Relaxed structures: Sn2S3Te

Sheets with different numbers of (001) layers were taken from layered Sn2S3Te, stacked as in the bulk. Indices refer to the conventional cell of the ordered crystal (Pmc21). Each sheet stands free in vacuum, and its atoms and in-plane lattice relaxed.

Sn2S3Te (Pmc21), relaxed in r2SCAN+D3(BJ):
{"group": "Pmc2_1", "cell": {"a": 3.783, "b": 6.504, "c": 12.604}, "sites": [["S", "2a", 0, 0.0016, 0.9955], ["S", "2b", 0.5, 0.1612, 0.2674], ["S", "2b", 0.5, 0.499, 0.4934], ["Sn", "2a", 0, 0.3272, 0.3787], ["Sn", "2b", 0.5, 0.1647, 0.881], ["Te", "2a", 0, 0.3342, 0.734]]}

Sn2S3Te (Pmc21), relaxed in rVV10:
{"group": "Pmc2_1", "cell": {"a": 3.822, "b": 6.682, "c": 12.447}, "sites": [["S", "2a", 0, 0.0023, 0.5017], ["S", "2b", 0.5, 0.1606, 0.2627], ["S", "2b", 0.5, 0.4989, 0.4981], ["Sn", "2a", 0, 0.3291, 0.3769], ["Sn", "2b", 0.5, 0.1606, 0.8841], ["Te", "2a", 0, 0.3336, 0.7265]]}

A sheet of Sn2S3Te (Pmc21), 1 layer, relaxed in r2SCAN+D3(BJ):
6
Lattice="3.789 0 0 0 6.4944 0 0 0 16.4258" pbc="T T F"
Te 0 2.158 6.563
S 1.895 5.435 7
Sn 1.895 1.062 8.423
Sn 0 4.357 8.407
S 1.895 3.241 9.839
S 0 0.002 9.86

A sheet of Sn2S3Te (Pmc21), 1 layer, relaxed in rVV10:
6
Lattice="3.7624 0 0 0 6.6965 0 0 0 16.4258" pbc="T T F"
Te 0 2.251 6.466
S 1.881 5.62 6.953
Sn 0 4.487 8.382
Sn 1.881 1.062 8.488
S 1.881 3.376 9.868
S 0 6.661 9.936

A sheet of Sn2S3Te (Pmc21), 2 layers, relaxed in r2SCAN+D3(BJ):
12
Lattice="3.7819 0 0 0 6.5016 0 0 0 22.6501" pbc="T T F"
Te 0 2.169 6.502
S 1.891 5.439 6.944
Sn 1.891 1.065 8.359
Sn 0 4.366 8.35
S 0 0.012 9.806
S 1.891 3.245 9.783
Te 0 4.336 12.849
S 1.891 1.049 13.271
Sn 0 2.136 14.68
Sn 1.891 5.44 14.718
S 0 0.003 16.148
S 1.891 3.248 16.12

A sheet of Sn2S3Te (Pmc21), 2 layers, relaxed in rVV10:
12
Lattice="3.7753 0 0 0 6.6982 0 0 0 22.6501" pbc="T T F"
Te 0 2.251 6.419
S 1.888 5.625 6.907
Sn 0 4.493 8.328
Sn 1.888 1.07 8.434
S 1.888 3.373 9.829
S 0 6.684 9.897
Te 0 4.447 12.754
S 1.888 1.063 13.214
Sn 0 2.203 14.645
Sn 1.888 5.628 14.763
S 1.888 3.317 16.137
S 0 0.034 16.205
